Trigonal Cd8Se3STe4 from first principles

Cd8Se3STe4 was derived from Zn2STe (P3m1; itself made from ZnS by substitution) by replacing Zn by Cd, then replacing 75% of the S by Se in an ordered pattern.

Quantum ESPRESSO relaxed the cell in PBEsol, with GBRV 1.5 ultrasoft PBEsol pseudopotentials, cutoffs of 45 Ry for the orbitals and 360 Ry for the density, and Gaussian smearing of 0.02 eV. That geometry also served for the hybrid HSE06 (VASP). A copy was also relaxed with the machine-learned potential PET-MAD-S 1.6.

Computing times, on virtual CPUs of a shared server
Method | k-points | One run
PBEsol (Quantum ESPRESSO) | 4×3×3 | 5.2 min on 6 CPUs
HSE06 (VASP) | 2×2×2 | not given
PET-MAD-S 1.6 | n/a | under 1 s on 1 CPU
One run is the wall time to compute the 16-atom cell from scratch, at fixed geometry with those k-points, plus any analysis of its bands, orbitals and charges, which differs between methods.

Spin-orbit coupling is left out of the properties listed below, though the crystal holds Te. The formation energy's elemental references include the S8 molecule.

data_Cd8Se3STe4
_symmetry_space_group_name_H-M 'P3m1'
_symmetry_Int_Tables_number 156
_cell_length_a 8.856
_cell_length_b 8.856
_cell_length_c 7.247
_cell_angle_alpha 90
_cell_angle_beta 90
_cell_angle_gamma 120
loop_
_atom_site_label
_atom_site_fract_x
_atom_site_fract_y
_atom_site_fract_z
Se1 0.1658 0.3315 0.6219
S1 0.6667 0.3333 0.6196
Cd1 0.1664 0.3328 0.9852
Cd2 0.6667 0.3333 0.9685
Cd3 0.3426 0.1713 0.5179
Cd4 0.3333 0.6667 0.5198
Te1 0.3373 0.1686 0.1286
Te2 0.3333 0.6667 0.1311

At 0 K, local-orbital PBEsol in the program SIESTA finds no imaginary vibration at the zone centre.

Property | PBEsol | HSE06 | PET-MAD-S 1.6
Band gap (eV) | 0.08 | 1.06 | n/a
Formation energy (eV/atom) | −0.443 | n/a | −0.653
Volume per atom (Å³) | 30.76 | n/a | 31.52
Bulk modulus (GPa) | n/a | n/a | 43

The PBEsol gap is so narrow that the bands may be crossed or inverted.